Crystal record: Ba2PbScTi2O9 (P-3m1)

This crystal was built from Ba3ScTi2O9 (P-3m1) by replacing 33.3% of the Ba by Ca in an ordered pattern, then replacing Ca by Pb.

Method
The geometry is from r2SCAN (our DFT code, 500 eV cutoff) under symmetry constraints. Values from the hybrid HSE06 (our DFT code) and the machine-learned potential MACE-MPA-0 follow a separate relaxation.

Computing times, on virtual CPUs of a shared AMD EPYC server
Method | k-points | One run
r2SCAN (our DFT code) | 6×6×4 | 47 s on 1 CPU
r2SCAN (VASP) | 6×6×4 | not given
mBEEF (VASP) | 6×6×4 | not given
r2SCAN (our DFT code, second run) | 6×6×4 | 33 s on 1 CPU
HSE06 (our DFT code) | 6×6×4 | 53 s on 4 CPUs
HSEsol (our DFT code) | 6×6×4 | 49 s on 4 CPUs
MACE-MPA-0 | n/a | under 1 s on 1 CPU
One run is the wall time to compute the 15-atom cell from scratch, at fixed geometry with those k-points, plus any analysis of its bands, orbitals and charges, which differs between methods.

A machine-learned potential finds that this structure, once disturbed, distorts and gains at least 6 meV per atom. HSE06 tends to make a metal's bands too wide and its moments too large, so a GGA is often nearer to measurement. The density of states is a broadened average over interpolated bands, and can be 20% or more from the value at the Fermi level itself.

Properties
Property | r2SCAN | HSE06 | MACE-MPA-0
Formation energy (eV/atom) | −3.013 | −2.794 | −2.902
Volume per atom (Å³) | 13.15 | 12.99 | 13.44
Bulk modulus (GPa) | n/a | n/a | 136
Density of states within 0.4 eV of E_F (states/eV per atom) | 0.55 | 0.45 | n/a
Highest phonon at Γ (cm⁻¹) | n/a | 736 | 692

It has no band gap in r2SCAN, and the states at the Fermi level are mainly O p. It has none in HSE06 or HSEsol either.

Stability
At 0 K, LDA in our DFT code finds it unstable, with imaginary vibration at the zone centre (down to 56i cm⁻¹).

Structure
The crystal is trigonal (P-3m1). Its primitive cell in extended XYZ format, in Å:
15
Lattice="5.7054 0 0 -2.8527 4.941 0 0 0 6.9957" pbc="T T T"
O 2.853 0 0
O -1.426 2.471 0
O 1.426 2.471 0
O -1.382 4.092 4.736
O 4.234 0.849 2.26
O 0 1.699 4.736
O 2.853 3.242 2.26
O 1.382 4.092 4.736
O 1.471 0.849 2.26
Sc 0 0 3.498
Ti 0 3.294 5.819
Ti 2.853 1.647 1.177
Pb 0 0 0
Ba 0 3.294 2.292
Ba 2.853 1.647 4.703